Relaxed structures from a DFT study of interstitial Si in ZnSe (F-43m)

They can include metastable forms and reference structures, such as a clean host or a free molecule. Learned potentials proposed many of the starting structures, and made any amorphous part.

A periodic cell (Se27SiZn27, charge +2), relaxed in r2SCAN:
55
Lattice="-8.4998 0 8.4998 0 8.4998 8.4998 -8.4998 8.4998 0" pbc="T T T"
Zn -0.013 0.017 0.012
Zn -2.809 2.81 0.026
Zn -5.722 5.724 0.044
Zn -2.805 0.034 2.809
Zn -0.022 2.81 2.812
Zn -8.473 5.719 2.807
Zn -5.716 8.487 2.815
Zn -5.663 2.857 2.858
Zn -2.853 5.669 2.856
Se -4.263 4.264 4.265
Se -7.092 7.091 4.272
Se -9.933 9.932 4.262
Zn -8.527 8.512 5.638
Zn -5.711 0.04 5.712
Zn -8.487 2.825 5.705
Zn -2.856 2.857 5.664
Zn -5.673 5.678 5.674
Zn -0.037 5.721 5.719
Zn -2.816 8.49 5.715
Zn -11.204 5.801 5.761
Zn -5.828 11.195 5.828
Se -7.093 4.268 7.095
Se -4.269 7.092 7.096
Se -12.758 9.931 7.085
Se -9.933 12.754 7.08
Se -9.882 7.148 7.164
Se -7.179 9.85 7.186
Zn -5.705 2.822 8.484
Zn -8.514 5.635 8.518
Zn -2.805 5.715 8.472
Zn -11.399 8.527 8.524
Zn -5.636 8.509 8.53
Zn -8.533 11.401 8.535
Se -9.931 4.257 9.936
Se -12.758 7.084 9.939
Se -7.156 7.145 9.89
Se -15.593 9.921 9.92
Se -9.893 9.882 9.899
Se -4.259 9.93 9.937
Se -12.748 12.757 9.903
Se -7.079 12.755 9.939
Se -9.92 15.595 9.921
Zn -5.747 5.794 11.207
Zn -11.252 11.272 11.249
Zn -8.521 8.525 11.402
Se -9.935 7.084 12.763
Se -12.773 9.914 12.775
Se -7.084 9.932 12.761
Si -12.816 12.737 12.837
Se -15.579 12.75 12.787
Se -9.905 12.762 12.754
Se -12.763 15.583 12.771
Se -9.919 9.922 15.596
Se -12.782 12.754 15.59
Se -15.598 15.601 15.601

A periodic cell (Se27SiZn27, charge +4), relaxed in r2SCAN:
55
Lattice="-8.4998 0 8.4998 0 8.4998 8.4998 -8.4998 8.4998 0" pbc="T T T"
Zn -3.006 0.221 3.006
Zn -5.554 2.775 2.954
Zn -8.374 5.667 3.038
Se -4.251 4.329 4.252
Se -7.05 7.183 4.28
Se -9.885 9.954 4.264
Zn -5.524 0.195 5.521
Zn -2.957 2.773 5.551
Zn -8.42 2.958 5.64
Zn -11.301 5.738 5.701
Zn -5.674 5.737 5.675
Zn -8.507 8.536 5.712
Se -7.079 4.332 7.081
Se -9.907 7.128 7.091
Se -4.277 7.185 7.052
Se -12.744 9.946 7.115
Se -7.056 9.948 7.058
Se -9.935 12.749 7.058
Zn -5.641 2.954 8.418
Zn -3.042 5.659 8.367
Si -8.503 0.175 8.504
Zn -8.497 5.743 8.496
Zn -11.291 8.532 8.493
Zn -5.711 8.537 8.506
Zn -8.5 11.173 8.497
Zn -8.531 14.057 8.533
Zn -11.351 2.95 8.573
Zn -13.971 5.671 8.613
Se -9.809 15.744 9.815
Se -9.912 4.329 9.912
Se -7.088 7.128 9.908
Se -12.719 7.176 9.948
Se -15.636 9.938 9.851
Se -9.939 9.943 9.94
Se -4.26 9.957 9.885
Se -7.056 12.749 9.94
Se -12.755 12.793 9.928
Zn -11.324 5.725 11.322
Zn -5.701 5.736 11.299
Zn -8.492 8.532 11.289
Zn -11.321 11.391 11.319
Zn -8.578 2.949 11.351
Zn -14.122 8.538 11.372
Se -9.947 7.178 12.718
Se -7.115 9.949 12.746
Se -12.745 10.008 12.746
Se -15.571 12.789 12.739
Se -9.929 12.796 12.756
Se -12.753 15.582 12.754
Zn -8.618 5.669 13.967
Zn -11.374 8.538 14.118
Zn -14.172 11.391 14.17
Se -9.847 9.938 15.637
Se -12.74 12.79 15.571
Se -15.697 15.726 15.7

A periodic cell (Se27SiZn27), relaxed in r2SCAN:
55
Lattice="-8.4998 0 8.4998 0 8.4998 8.4998 -8.4998 8.4998 0" pbc="T T T"
Zn -5.667 5.658 0.013
Zn -8.486 5.657 2.837
Zn -2.96 5.755 2.911
Zn -0.302 3.064 3.135
Se -7.072 7.104 4.22
Se -4.248 4.189 4.252
Se -9.95 9.803 4.272
Zn -5.588 5.757 5.541
Zn -8.475 8.432 5.707
Zn -11.337 11.282 5.664
Zn -5.665 11.301 5.738
Zn -8.539 14.174 5.732
Se -7.001 4.342 6.851
Se -9.905 7.003 7.098
Se -4.207 7.075 7.068
Se -12.73 9.802 7.051
Se -7.08 9.849 7.116
Se -9.918 12.677 7.081
Zn -5.354 3.075 8.197
Zn -8.506 5.519 8.495
Zn -11.295 8.434 8.529
Zn -5.674 8.411 8.511
Zn -0.045 8.442 8.464
Zn -8.49 11.295 8.512
Zn -2.86 11.301 8.542
Zn -11.269 14.172 8.461
Se -7.306 3.089 9.688
Se -7.095 6.964 9.906
Se -12.781 7.101 9.929
Si -15.582 9.442 9.917
Se -9.885 9.849 9.923
Se -4.275 9.847 9.921
Se -7.081 12.719 9.92
Se -12.585 12.758 9.902
Se -9.929 15.529 9.917
Se -10.15 4.341 9.999
Zn -8.49 8.41 11.328
Zn -11.261 11.302 11.339
Zn -5.676 11.296 11.325
Zn -14.208 14.002 11.299
Zn -11.383 16.91 11.309
Zn -14.078 8.596 11.417
Se -7.081 9.847 12.727
Se -12.779 15.475 12.723
Se -9.934 7.074 12.793
Se -12.681 9.957 12.82
Se -9.881 12.727 12.759
Se -15.606 12.752 12.916
Zn -8.459 11.3 14.145
Zn -14.195 16.909 14.118
Zn -11.286 8.547 14.214
Zn -11.337 14.125 14.165
Se -9.891 9.946 15.612
Se -12.746 12.727 15.619
Se -15.588 15.533 15.576

A periodic cell (Se27SiZn27, charge -2), relaxed in r2SCAN:
55
Lattice="-8.4998 0 8.4998 0 8.4998 8.4998 -8.4998 8.4998 0" pbc="T T T"
Zn -0.489 0.318 0.499
Zn -8.486 11.226 2.747
Zn -5.649 2.845 2.804
Zn -3.245 0.087 3.241
Se -7.035 7.061 4.135
Se -4.198 4.239 4.202
Se -9.929 9.897 4.248
Zn -8.497 2.934 5.574
Zn -5.595 5.698 5.595
Zn -8.472 8.453 5.583
Zn -11.305 11.333 5.645
Zn -6.009 0.247 6.001
Se -9.813 12.63 6.93
Se -7.026 4.278 7.028
Se -9.897 7.036 7.011
Se -4.13 7.06 7.038
Se -6.996 9.812 7.001
Se -12.701 9.968 7.082
Se -8.357 15.233 8.33
Zn -11.309 8.476 8.448
Zn -8.403 11.294 8.404
Zn -10.882 14.367 8.362
Zn -5.574 2.931 8.495
Zn -8.458 5.673 8.456
Zn -5.583 8.453 8.476
Se -12.686 6.989 9.821
Se -15.499 9.913 9.841
Se -9.835 9.869 9.839
Se -6.932 12.644 9.814
Se -12.584 12.808 9.805
Se -9.865 4.206 9.87
Se -7.01 7.033 9.897
Se -4.25 9.906 9.931
Se -10.394 15.721 10.402
Zn -8.389 14.345 10.915
Zn -14.088 8.447 11.221
Zn -11.248 11.352 11.241
Zn -11.278 5.683 11.287
Zn -8.447 8.474 11.312
Zn -14.039 14.092 11.293
Se -15.453 12.503 12.545
Se -12.611 9.821 12.625
Se -9.818 12.808 12.591
Se -9.807 6.985 12.698
Se -7.084 9.975 12.702
Se -12.997 15.51 12.992
Zn -16.729 14.024 13.974
Zn -11.305 14.103 14.043
Zn -11.204 8.448 14.101
Zn -14.054 11.205 14.058
Si -15.217 15.229 15.214
Se -9.835 9.925 15.51
Se -12.551 12.513 15.46
Zn -13.979 14.04 16.743
Zn -11.25 11.237 16.985

A periodic cell (Se27SiZn27, charge -1, atomic moments summing to 0.5 μB), relaxed in r2SCAN:
55
Lattice="-8.4998 0 8.4998 0 8.4998 8.4998 -8.4998 8.4998 0" pbc="T T T"
Zn -0.256 0.288 0.306
Se -4.207 4.237 4.216
Se -7.056 7.059 4.189
Se -9.913 9.898 4.209
Zn -8.47 2.85 5.634
Zn -5.618 5.677 5.616
Zn -8.484 8.485 5.608
Zn -11.231 11.388 5.63
Zn -14.118 8.694 5.818
Se -7.047 4.261 7.044
Se -9.907 7.056 7.023
Se -7.05 9.868 7.03
Se -9.81 12.744 6.983
Se -4.188 7.048 7.062
Se -12.611 10.022 7.096
Se -7.946 15.21 8.26
Zn -5.589 2.91 8.461
Zn -8.485 5.673 8.459
Zn -11.28 8.499 8.469
Zn -5.635 8.475 8.464
Zn -8.441 11.345 8.456
Zn -11.181 14.181 8.455
Se -12.706 7.054 9.842
Se -9.908 4.221 9.851
Se -7.044 7.044 9.889
Se -15.469 9.948 9.863
Se -9.838 9.885 9.884
Se -4.252 9.912 9.882
Se -12.641 12.742 9.871
Se -6.997 12.635 9.952
Se -10.161 15.614 10.159
Zn -8.521 2.738 11.204
Zn -8.477 14.158 11.236
Zn -11.322 5.663 11.278
Zn -14.127 8.457 11.266
Zn -8.447 8.472 11.335
Zn -11.276 11.295 11.295
Zn -14.111 14.107 11.283
Zn -5.64 11.284 11.353
Zn -3.02 8.544 11.466
Se -15.5 12.506 12.516
Se -9.864 7 12.687
Se -12.664 9.823 12.695
Se -9.882 12.731 12.712
Se -7.057 9.914 12.756
Se -12.822 15.552 12.768
Zn -16.783 14.044 13.909
Zn -11.25 8.418 14.126
Zn -14.119 11.248 14.074
Zn -11.346 14.147 14.094
Si -15.114 15.266 14.927
Se -9.914 9.925 15.539
Se -12.719 12.66 15.503
Zn -11.338 11.322 16.943
Zn -14.128 14.164 16.92

A periodic cell (Se27SiZn27, charge +1, atomic moments summing to 0.6 μB), relaxed in r2SCAN:
55
Lattice="-8.4998 0 8.4998 0 8.4998 8.4998 -8.4998 8.4998 0" pbc="T T T"
Si -7.244 7.453 0.771
Zn -8.502 5.749 2.817
Zn -5.661 2.919 2.872
Zn -0.036 2.894 2.902
Zn -2.992 0.136 2.974
Se -4.22 4.306 4.274
Se -7.088 7.128 4.269
Se -9.929 9.965 4.293
Zn -5.549 0.164 5.645
Zn -8.453 2.926 5.647
Zn -11.284 5.726 5.639
Zn -2.89 8.51 5.625
Zn -2.796 2.938 5.707
Zn -5.67 5.718 5.663
Zn -8.489 8.554 5.683
Zn -8.496 14.189 5.705
Se -7.077 4.305 7.088
Se -9.888 7.115 7.076
Se -4.283 7.128 7.083
Se -12.678 9.984 7.126
Se -7.08 9.959 7.087
Se -9.903 12.832 7.154
Zn -11.346 2.893 8.54
Zn -5.65 2.902 8.453
Zn -13.9 5.554 8.512
Zn -8.487 5.728 8.508
Zn -2.954 5.676 8.502
Zn -11.243 8.556 8.505
Zn -5.676 8.559 8.511
Zn -8.48 11.376 8.508
Zn -0.651 8.732 8.704
Se -9.879 4.265 9.921
Se -12.573 7.075 9.928
Se -7.075 7.128 9.926
Se -15.584 9.992 9.893
Se -9.872 9.967 9.938
Se -4.283 9.992 9.937
Se -12.799 12.751 9.943
Se -7.05 12.787 9.901
Se -10.247 15.566 10.107
Zn -5.688 5.716 11.338
Zn -14.121 8.461 11.308
Zn -8.466 8.557 11.348
Zn -11.324 11.379 11.325
Zn -11.227 5.679 11.4
Se -12.757 9.926 12.702
Se -9.895 12.781 12.726
Se -9.856 7.132 12.8
Se -7.056 9.97 12.771
Se -15.584 12.778 12.771
Se -12.794 15.6 12.799
Zn -14.17 11.332 14.135
Se -10.008 10.024 15.488
Se -12.659 12.7 15.5
Se -15.293 15.514 15.477

A periodic cell (Se27SiZn27, charge +3, atomic moments summing to 0.6 μB), relaxed in r2SCAN:
55
Lattice="-8.4998 0 8.4998 0 8.4998 8.4998 -8.4998 8.4998 0" pbc="T T T"
Zn -0.13 0.129 0.131
Zn -2.693 2.697 0.144
Zn -5.684 5.681 0.242
Zn -2.703 0.13 2.705
Zn -0.139 2.701 2.698
Zn -5.665 2.864 2.866
Zn -8.479 5.675 2.859
Zn -2.872 5.666 2.872
Zn -5.678 8.473 2.868
Se -4.256 4.247 4.262
Se -7.079 7.067 4.261
Se -9.911 9.915 4.289
Zn -5.668 0.226 5.669
Zn -8.473 2.864 5.67
Zn -2.862 2.861 5.667
Zn -11.094 5.681 5.653
Zn -5.668 5.666 5.669
Zn -0.241 5.677 5.682
Zn -8.472 8.474 5.661
Zn -2.867 8.472 5.676
Zn -5.67 11.091 5.666
Se -7.077 4.246 7.08
Se -9.892 7.109 7.118
Se -4.255 7.066 7.081
Se -12.721 9.932 7.118
Se -7.111 9.882 7.117
Se -9.944 12.714 7.118
Zn -5.671 2.862 8.476
Zn -8.465 5.667 8.466
Zn -2.858 5.674 8.481
Zn -11.322 8.517 8.517
Zn -5.659 8.471 8.471
Zn -8.511 11.325 8.513
Se -9.918 4.298 9.919
Se -12.722 7.109 9.947
Se -7.114 7.109 9.896
Se -15.548 9.914 9.926
Se -9.917 9.917 9.918
Se -4.289 9.916 9.914
Se -12.721 12.714 9.895
Se -7.113 12.714 9.947
Se -9.915 15.551 9.92
Zn -5.657 5.676 11.101
Zn -8.517 8.519 11.319
Zn -11.325 11.324 11.325
Se -9.943 7.109 12.722
Se -12.721 9.882 12.724
Se -7.114 9.931 12.722
Se -9.891 12.714 12.723
Se -15.534 12.778 12.806
Se -12.764 15.542 12.771
Si -14.17 14.175 14.167
Se -9.923 9.916 15.547
Se -12.806 12.788 15.53
Se -15.567 15.542 15.571

A periodic cell (Se27SiZn27, charge +3, atomic moments summing to 0.7 μB), relaxed in r2SCAN:
55
Lattice="-8.4998 0 8.4998 0 8.4998 8.4998 -8.4998 8.4998 0" pbc="T T T"
Zn -5.573 2.788 2.934
Zn -2.966 0.16 2.965
Zn -8.461 5.696 3.003
Se -4.253 4.327 4.249
Se -7.065 7.172 4.258
Se -9.895 9.953 4.253
Zn -5.548 0.151 5.543
Zn -2.944 2.784 5.563
Zn -8.435 2.949 5.654
Zn -11.302 5.726 5.697
Zn -5.676 5.746 5.666
Zn -8.505 8.538 5.696
Se -7.078 4.34 7.079
Se -9.912 7.134 7.089
Se -4.266 7.167 7.062
Se -7.065 9.947 7.064
Se -12.753 9.951 7.106
Se -9.935 12.769 7.064
Zn -5.642 2.963 8.436
Si -8.478 0.199 8.52
Zn -13.993 5.69 8.532
Zn -8.501 5.744 8.499
Zn -3.013 5.688 8.453
Zn -11.307 8.538 8.496
Zn -5.7 8.537 8.501
Zn -8.503 11.213 8.498
Zn -8.508 14.131 8.502
Zn -11.347 2.946 8.568
Se -9.922 4.341 9.921
Se -7.087 7.132 9.912
Se -12.742 7.168 9.933
Se -9.935 9.945 9.935
Se -4.255 9.951 9.896
Se -15.59 10.051 9.911
Se -12.762 12.778 9.941
Se -7.066 12.773 9.932
Se -9.931 15.603 9.914
Zn -11.335 5.746 11.324
Zn -5.697 5.728 11.302
Zn -8.499 8.536 11.3
Zn -14.152 8.563 11.345
Zn -11.331 11.379 11.334
Zn -8.568 2.962 11.357
Se -9.936 7.163 12.733
Se -7.108 9.95 12.75
Se -15.558 12.774 12.732
Se -12.741 9.973 12.754
Se -9.931 12.775 12.77
Se -12.749 15.578 12.753
Zn -8.543 5.683 13.984
Zn -11.343 8.549 14.154
Zn -14.163 11.377 14.165
Se -9.886 10.006 15.617
Se -12.725 12.769 15.565
Se -15.579 15.586 15.563

A periodic cell (Se27SiZn27, charge +2), relaxed in r2SCAN:
55
Lattice="-8.4998 0 8.4998 0 8.4998 8.4998 -8.4998 8.4998 0" pbc="T T T"
Zn -0.051 0.102 0.049
Zn -2.797 0.093 2.803
Zn -0.034 2.836 2.818
Zn -5.609 2.893 2.775
Zn -2.871 5.651 2.801
Zn -8.49 5.718 2.853
Se -4.267 4.27 4.264
Se -7.083 7.117 4.259
Se -9.917 9.945 4.274
Zn -2.799 2.913 5.638
Zn -8.56 2.895 5.725
Zn -11.313 5.671 5.709
Zn -5.68 5.712 5.664
Zn -8.497 8.529 5.668
Zn -2.88 8.554 5.701
Zn -5.653 11.325 5.696
Zn -8.608 14.057 5.726
Zn -13.92 8.726 5.845
Se -7.076 4.267 7.073
Se -9.922 7.119 7.089
Se -4.261 7.101 7.084
Se -7.098 9.938 7.09
Se -12.642 10.075 7.212
Se -9.952 12.761 7.164
Zn -11.338 2.878 8.503
Zn -14.12 5.663 8.518
Zn -8.534 5.657 8.46
Zn -2.846 5.762 8.53
Zn -11.311 8.497 8.529
Zn -5.654 8.551 8.463
Zn -8.456 11.369 8.508
Zn -5.709 2.925 8.558
Se -9.917 4.269 9.917
Se -12.753 7.117 9.922
Se -7.089 7.097 9.869
Se -15.575 9.945 9.93
Se -4.248 9.934 9.897
Se -9.956 10.005 9.898
Se -12.72 12.786 9.93
Se -7.084 12.788 9.928
Se -9.904 15.621 9.94
Zn -8.639 8.537 11.169
Zn -5.657 5.624 11.274
Zn -14.175 8.529 11.348
Zn -11.351 11.382 11.387
Se -9.948 7.1 12.766
Se -12.755 9.936 12.752
Se -7.074 9.923 12.783
Se -15.592 12.724 12.769
Se -9.911 12.786 12.753
Se -12.74 15.635 12.766
Si -7.034 7.288 12.923
Se -9.942 9.941 15.591
Se -12.753 12.766 15.58
Se -15.582 15.645 15.578

A periodic cell (Se27SiZn27, charge +1, atomic moments summing to 0.6 μB), relaxed in r2SCAN:
55
Lattice="-8.4998 0 8.4998 0 8.4998 8.4998 -8.4998 8.4998 0" pbc="T T T"
Zn -5.801 5.738 0.071
Zn -2.813 0.011 2.822
Zn -5.667 2.867 2.819
Zn -8.443 5.735 2.783
Zn -8.504 11.329 2.849
Zn -2.865 5.708 2.867
Se -4.225 4.229 4.236
Se -7.046 7.095 4.239
Se -9.919 9.901 4.246
Zn -8.321 2.799 5.585
Zn -5.564 5.716 5.615
Zn -8.471 8.505 5.616
Zn -0.024 5.688 5.669
Zn -14.168 8.505 5.689
Zn -11.32 11.333 5.666
Zn -5.757 11.309 5.654
Si -10.003 4.376 6.895
Se -6.899 4.244 7.035
Se -9.923 7.118 7.068
Se -4.22 7.114 7.081
Se -12.723 9.89 7.072
Se -7.123 9.886 7.087
Se -9.926 12.754 7.077
Zn -8.501 0.056 8.505
Zn -8.428 5.631 8.505
Zn -2.82 5.691 8.488
Zn -11.373 8.501 8.539
Zn -5.686 8.491 8.467
Zn -14.086 11.315 8.516
Zn -8.531 11.333 8.48
Zn -2.957 11.332 8.576
Se -12.782 7.088 9.933
Se -7.088 7.064 9.896
Se -9.925 9.902 9.907
Se -4.29 9.877 9.932
Se -15.578 9.951 9.909
Se -7.127 12.726 9.92
Se -12.714 12.765 9.923
Se -9.908 15.611 9.901
Se -9.959 4.254 9.973
Zn -5.697 5.635 11.302
Zn -14.166 8.549 11.33
Zn -8.527 8.482 11.301
Zn -11.333 11.319 11.319
Se -7.041 9.858 12.69
Se -15.613 12.766 12.746
Se -9.833 12.755 12.668
Se -12.809 15.605 12.691
Se -9.925 7.104 12.752
Se -12.761 9.956 12.758
Zn -11.348 8.532 14.138
Zn -11.571 14.213 14.123
Se -9.93 9.966 15.555
Se -15.626 15.624 15.575
Se -12.986 12.738 15.673

A periodic cell (Se27SiZn27), relaxed in r2SCAN:
55
Lattice="-8.4998 0 8.4998 0 8.4998 8.4998 -8.4998 8.4998 0" pbc="T T T"
Se -7.059 6.971 4.026
Se -4.242 4.265 4.209
Se -9.973 9.938 4.167
Zn -8.455 8.452 5.36
Zn -5.668 0.056 5.619
Zn -2.855 2.837 5.629
Zn -5.711 5.671 5.575
Zn -11.244 5.792 5.659
Si -6.842 9.781 6.352
Se -7.095 4.284 7.036
Se -9.83 7.168 7.024
Se -4.341 7.175 6.983
Se -12.756 9.944 7.061
Se -9.985 12.807 7.057
Zn -2.927 5.766 8.423
Zn -11.285 8.559 8.448
Se -7.689 9.523 8.356
Zn -8.508 0.06 8.457
Zn -11.25 2.905 8.487
Zn -5.687 2.877 8.459
Zn -8.466 5.742 8.482
Zn -14.137 5.784 8.457
Zn -5.553 8.424 8.695
Zn -8.761 11.638 8.763
Se -9.962 15.622 9.829
Se -9.862 4.303 9.917
Se -12.693 7.127 9.876
Se -15.592 9.956 9.884
Se -4.189 9.996 9.89
Se -12.79 12.814 9.866
Se -7.029 12.845 9.867
Se -7.037 6.943 10.075
Se -10.106 9.977 10.067
Zn -8.559 14.167 11.2
Zn -8.484 2.872 11.339
Zn -11.321 5.701 11.309
Zn -14.154 8.53 11.253
Zn -8.516 8.516 11.31
Zn -2.866 8.519 11.286
Zn -5.676 11.371 11.28
Zn -11.441 11.472 11.363
Zn -14.15 14.077 11.462
Se -12.747 9.963 12.672
Se -7.088 9.954 12.694
Se -9.926 12.814 12.71
Se -12.739 15.61 12.744
Se -9.915 7.091 12.754
Se -15.569 12.691 12.853
Zn -11.331 8.58 14.091
Zn -8.503 11.389 14.1
Zn -8.486 5.693 14.161
Zn -13.898 11.446 14.272
Se -9.912 9.961 15.528
Se -15.585 15.637 15.547
Se -12.612 12.901 15.623

A periodic cell (Se27SiZn27), relaxed in r2SCAN:
55
Lattice="-8.4998 0 8.4998 0 8.4998 8.4998 -8.4998 8.4998 0" pbc="T T T"
Zn -2.864 2.874 0.02
Si -7.466 7.585 0.581
Zn -8.43 5.864 2.627
Zn -5.718 8.376 2.661
Zn -5.668 2.892 2.851
Zn -3.014 0.138 2.988
Se -4.213 4.288 4.252
Se -7.089 7.101 4.259
Se -9.912 9.951 4.268
Zn -5.516 0.17 5.622
Zn -5.682 5.685 5.641
Zn -2.745 2.955 5.683
Zn -8.491 8.517 5.664
Se -7.084 4.255 7.048
Se -9.896 7.067 7.041
Se -4.275 7.099 7.054
Se -7.07 9.933 7.054
Se -12.629 9.989 7.087
Se -9.851 12.858 7.126
Zn -0.933 8.336 8.33
Zn -5.651 2.853 8.424
Zn -13.926 5.541 8.507
Zn -2.968 5.618 8.491
Zn -8.485 5.682 8.475
Zn -11.24 8.513 8.477
Zn -5.677 8.526 8.489
Zn -8.466 11.349 8.482
Se -15.549 9.971 9.836
Se -9.886 4.24 9.895
Se -12.573 7.039 9.895
Se -7.078 7.091 9.904
Se -9.87 9.94 9.91
Se -4.292 9.967 9.918
Se -12.813 12.69 9.914
Se -7.031 12.745 9.868
Se -10.406 15.477 10.183
Zn -8.507 2.823 11.309
Zn -5.675 5.672 11.316
Zn -8.467 8.531 11.328
Zn -11.319 11.348 11.331
Zn -11.218 5.673 11.376
Se -12.809 9.867 12.603
Se -9.85 12.789 12.646
Se -15.59 12.73 12.72
Se -9.846 7.116 12.796
Se -7.056 9.946 12.756
Se -12.803 15.572 12.786
Zn -11.437 8.518 14.05
Zn -14.146 11.294 14.078
Zn -8.498 11.396 14.1
Zn -11.283 14.151 14.086
Zn -16.889 14.233 14.195
Se -10.108 10.05 15.413
Se -15.13 15.462 15.408
Se -12.675 12.669 15.477

A periodic cell (Se27SiZn27, charge -1, atomic moments summing to 0.5 μB), relaxed in r2SCAN:
55
Lattice="-8.4998 0 8.4998 0 8.4998 8.4998 -8.4998 8.4998 0" pbc="T T T"
Zn -5.693 5.699 0.021
Zn -8.495 5.683 2.831
Zn -2.921 5.704 2.849
Zn -8.741 11.275 3.07
Se -4.239 4.185 4.236
Se -7.085 7.103 4.231
Se -10.056 9.733 4.394
Zn -5.582 5.767 5.505
Zn -8.521 8.366 5.747
Zn -11.374 11.288 5.706
Zn -5.7 11.306 5.718
Zn -8.523 14.214 5.762
Se -6.992 4.314 6.759
Se -4.199 7.097 7.033
Se -12.735 9.783 7.075
Se -7.09 9.823 7.111
Se -9.904 12.686 7.075
Se -9.878 6.898 7.179
Zn -5.275 3.152 8.118
Zn -2.656 5.782 8.414
Zn -8.518 0.156 8.508
Zn -11.286 8.394 8.523
Zn -5.675 8.399 8.509
Zn -8.487 11.287 8.504
Zn -2.894 11.309 8.526
Zn -8.407 5.332 8.572
Se -6.925 3.332 9.811
Se -12.418 12.846 9.825
Se -7.069 6.938 9.909
Se -9.88 9.833 9.915
Se -4.276 9.825 9.925
Se -7.091 12.721 9.921
Se -9.884 15.612 9.92
Se -10.108 4.21 10.025
Se -12.794 7.112 9.953
Si -15.876 9.677 10.207
Zn -8.476 8.383 11.303
Zn -14.181 8.638 11.34
Zn -11.264 11.312 11.303
Zn -5.675 11.29 11.315
Zn -14.236 13.84 11.259
Zn -11.413 16.868 11.354
Se -7.079 9.83 12.708
Se -9.901 12.746 12.733
Se -12.837 15.406 12.722
Se -9.936 7.064 12.766
Se -12.724 9.975 12.758
Se -15.699 12.72 12.952
Zn -11.314 8.566 14.135
Zn -8.477 11.304 14.083
Zn -14.19 16.9 14.123
Zn -11.348 14.131 14.186
Se -9.937 9.977 15.546
Se -12.794 12.736 15.623
Se -15.622 15.621 15.633

A periodic cell (Se27SiZn27, charge -2), relaxed in r2SCAN:
55
Lattice="-8.4998 0 8.4998 0 8.4998 8.4998 -8.4998 8.4998 0" pbc="T T T"
Zn -2.363 0.378 2.444
Zn -5.673 8.427 2.844
Zn -2.851 5.534 2.858
Se -9.493 10.101 4.148
Se -3.893 0.443 4.161
Se -7.067 6.964 4.249
Se -4.227 4.072 4.267
Zn -5.65 5.515 5.628
Zn -8.464 8.475 5.612
Zn -11.426 10.905 5.598
Zn -2.84 8.423 5.664
Zn -5.679 11.338 5.689
Zn -8.583 13.989 5.745
Se -4.247 6.947 7.044
Se -9.969 7.125 7.015
Se -7.13 4.217 7.094
Se -7.086 9.878 7.068
Se -10.016 12.488 7.077
Se -12.967 9.808 7.264
Zn -11.271 2.931 8.344
Zn -8.545 5.756 8.405
Zn -5.652 8.44 8.399
Zn -11.427 8.442 8.519
Zn -11.345 14.014 8.459
Zn -14.221 11.335 8.569
Zn -8.507 11.263 8.574
Zn -5.754 13.952 8.652
Zn -8.656 16.938 8.659
Se -4.154 9.931 9.564
Se -7.133 7.111 9.836
Se -9.861 4.268 9.859
Se -15.593 9.843 9.927
Se -12.804 12.731 9.942
Se -12.78 6.949 9.963
Se -9.987 9.823 9.96
Se -9.973 15.385 10.005
Se -7.016 12.438 10.103
Zn -8.239 3.037 11.255
Zn -5.571 5.89 11.269
Zn -11.375 11.309 11.346
Zn -8.549 8.429 11.375
Zn -8.444 13.971 11.353
Zn -5.405 10.72 11.583
Se -9.942 6.945 12.783
Se -12.773 9.853 12.776
Se -9.984 12.713 12.788
Se -15.488 12.844 12.786
Se -7.261 9.768 12.922
Si -13.224 15.388 13.122
Zn -11.465 14.278 14.063
Zn -8.575 11.323 14.169
Zn -14.531 16.691 14.491
Se -9.919 9.833 15.588
Se -12.784 12.76 15.595
Se -15.885 15.314 15.927
